Relaxed structures: In2AlNAs2

In In2AlNAs2, every Al atom was replaced by B or Ga. Each began in the structure of In2AlNAs2, and the atoms and the lattice relaxed within its symmetry.

In2AlNAs2 (P3m1), relaxed in rev-vdW-DF2 (VASP):
{"group": "P3m1", "cell": {"a": 3.965, "c": 9.792}, "sites": [["Al", "1a", 0, 0, 0.0392], ["As", "1b", "1/3", "2/3", 0.9482], ["As", "1c", "2/3", "1/3", 0.5611], ["In", "1b", "1/3", "2/3", 0.6805], ["In", "1c", "2/3", "1/3", 0.2903], ["N", "1a", 0, 0, 0.2308]]}

In2AlNAs2 (P3m1), relaxed in N12 (VASP):
{"group": "P3m1", "cell": {"a": 3.923, "c": 9.635}, "sites": [["Al", "1a", 0, 0, 0.0395], ["As", "1b", "1/3", "2/3", 0.9485], ["As", "1c", "2/3", "1/3", 0.5616], ["In", "1b", "1/3", "2/3", 0.6793], ["In", "1c", "2/3", "1/3", 0.29], ["N", "1a", 0, 0, 0.2312]]}

In2AlNAs2 (P3m1), relaxed in r2SCAN+SOC (our DFT code):
{"group": "P3m1", "cell": {"a": 3.949, "c": 9.688}, "sites": [["Al", "1a", 0, 0, 0.0387], ["As", "1b", "1/3", "2/3", 0.9479], ["As", "1c", "2/3", "1/3", 0.5619], ["In", "1b", "1/3", "2/3", 0.6789], ["In", "1c", "2/3", "1/3", 0.2915], ["N", "1a", 0, 0, 0.2312]]}

In2AlNAs2 (P3m1), relaxed in LDA (CP2K):
{"group": "P3m1", "cell": {"a": 3.904, "c": 9.633}, "sites": [["Al", "1a", 0, 0, 0.0392], ["As", "1b", "1/3", "2/3", 0.9481], ["As", "1c", "2/3", "1/3", 0.5609], ["In", "1b", "1/3", "2/3", 0.6802], ["In", "1c", "2/3", "1/3", 0.29], ["N", "1a", 0, 0, 0.2316]]}

In2BNAs2 (P3m1), unstable to distortion according to a learned potential, relaxed in r2SCAN (our DFT code):
{"group": "P3m1", "cell": {"a": 3.731, "c": 9.481}, "sites": [["As", "1b", "1/3", "2/3", 0.9683], ["As", "1c", "2/3", "1/3", 0.5541], ["B", "1a", 0, 0, 0.0484], ["In", "1b", "1/3", "2/3", 0.6942], ["In", "1c", "2/3", "1/3", 0.2787], ["N", "1a", 0, 0, 0.2064]]}

In2BNAs2 (P3m1), unstable to distortion according to a learned potential, relaxed in PBEsol (our DFT code):
{"group": "P3m1", "cell": {"a": 3.696, "c": 9.504}, "sites": [["As", "1b", "1/3", "2/3", 0.9693], ["As", "1c", "2/3", "1/3", 0.5533], ["B", "1a", 0, 0, 0.0471], ["In", "1b", "1/3", "2/3", 0.6964], ["In", "1c", "2/3", "1/3", 0.2786], ["N", "1a", 0, 0, 0.2053]]}

In2BNAs2 (P3m1), unstable to distortion according to a learned potential, relaxed in N12 (VASP):
{"group": "P3m1", "cell": {"a": 3.695, "c": 9.458}, "sites": [["As", "1b", "1/3", "2/3", 0.9689], ["As", "1c", "2/3", "1/3", 0.5539], ["B", "1a", 0, 0, 0.0478], ["In", "1b", "1/3", "2/3", 0.6956], ["In", "1c", "2/3", "1/3", 0.2791], ["N", "1a", 0, 0, 0.2048]]}

In2BNAs2 (P3m1), unstable to distortion according to a learned potential, relaxed in HSE06 (our DFT code):
{"group": "P3m1", "cell": {"a": 3.726, "c": 9.433}, "sites": [["As", "1b", "1/3", "2/3", 0.9681], ["As", "1c", "2/3", "1/3", 0.5544], ["B", "1a", 0, 0, 0.048], ["In", "1b", "1/3", "2/3", 0.6929], ["In", "1c", "2/3", "1/3", 0.2795], ["N", "1a", 0, 0, 0.207]]}

In2BNAs2 (P3m1), unstable to distortion according to a learned potential, relaxed in LDA (CP2K):
{"group": "P3m1", "cell": {"a": 3.674, "c": 9.45}, "sites": [["As", "1b", "1/3", "2/3", 0.9694], ["As", "1c", "2/3", "1/3", 0.5537], ["B", "1a", 0, 0, 0.0465], ["In", "1b", "1/3", "2/3", 0.6965], ["In", "1c", "2/3", "1/3", 0.2789], ["N", "1a", 0, 0, 0.205]]}

In2GaNAs2 (P3m1), relaxed in r2SCAN (our DFT code):
{"group": "P3m1", "cell": {"a": 3.944, "c": 9.77}, "sites": [["As", "1b", "1/3", "2/3", 0.946], ["As", "1c", "2/3", "1/3", 0.562], ["Ga", "1a", 0, 0, 0.036], ["In", "1b", "1/3", "2/3", 0.6785], ["In", "1c", "2/3", "1/3", 0.2927], ["N", "1a", 0, 0, 0.2347]]}

In2GaNAs2 (P3m1), relaxed in rev-vdW-DF2 (VASP):
{"group": "P3m1", "cell": {"a": 3.962, "c": 9.878}, "sites": [["As", "1b", "1/3", "2/3", 0.9458], ["As", "1c", "2/3", "1/3", 0.5614], ["Ga", "1a", 0, 0, 0.0366], ["In", "1b", "1/3", "2/3", 0.68], ["In", "1c", "2/3", "1/3", 0.2917], ["N", "1a", 0, 0, 0.2346]]}

In2GaNAs2 (P3m1), relaxed in N12 (VASP):
{"group": "P3m1", "cell": {"a": 3.928, "c": 9.738}, "sites": [["As", "1b", "1/3", "2/3", 0.9454], ["As", "1c", "2/3", "1/3", 0.5628], ["Ga", "1a", 0, 0, 0.0354], ["In", "1b", "1/3", "2/3", 0.6788], ["In", "1c", "2/3", "1/3", 0.2935], ["N", "1a", 0, 0, 0.2341]]}

In2GaNAs2 (P3m1), relaxed in r2SCAN+SOC (our DFT code):
{"group": "P3m1", "cell": {"a": 3.943, "c": 9.767}, "sites": [["As", "1b", "1/3", "2/3", 0.9459], ["As", "1c", "2/3", "1/3", 0.5621], ["Ga", "1a", 0, 0, 0.036], ["In", "1b", "1/3", "2/3", 0.6785], ["In", "1c", "2/3", "1/3", 0.2928], ["N", "1a", 0, 0, 0.2347]]}

In2GaNAs2 (P3m1), relaxed in HSE06 (our DFT code):
{"group": "P3m1", "cell": {"a": 3.943, "c": 9.764}, "sites": [["As", "1b", "1/3", "2/3", 0.9454], ["As", "1c", "2/3", "1/3", 0.5621], ["Ga", "1a", 0, 0, 0.0364], ["In", "1b", "1/3", "2/3", 0.678], ["In", "1c", "2/3", "1/3", 0.293], ["N", "1a", 0, 0, 0.2351]]}

In2GaNAs2 (P3m1), relaxed in LDA (CP2K):
{"group": "P3m1", "cell": {"a": 3.898, "c": 9.73}, "sites": [["As", "1b", "1/3", "2/3", 0.9458], ["As", "1c", "2/3", "1/3", 0.5612], ["Ga", "1a", 0, 0, 0.0362], ["In", "1b", "1/3", "2/3", 0.6798], ["In", "1c", "2/3", "1/3", 0.2918], ["N", "1a", 0, 0, 0.2353]]}
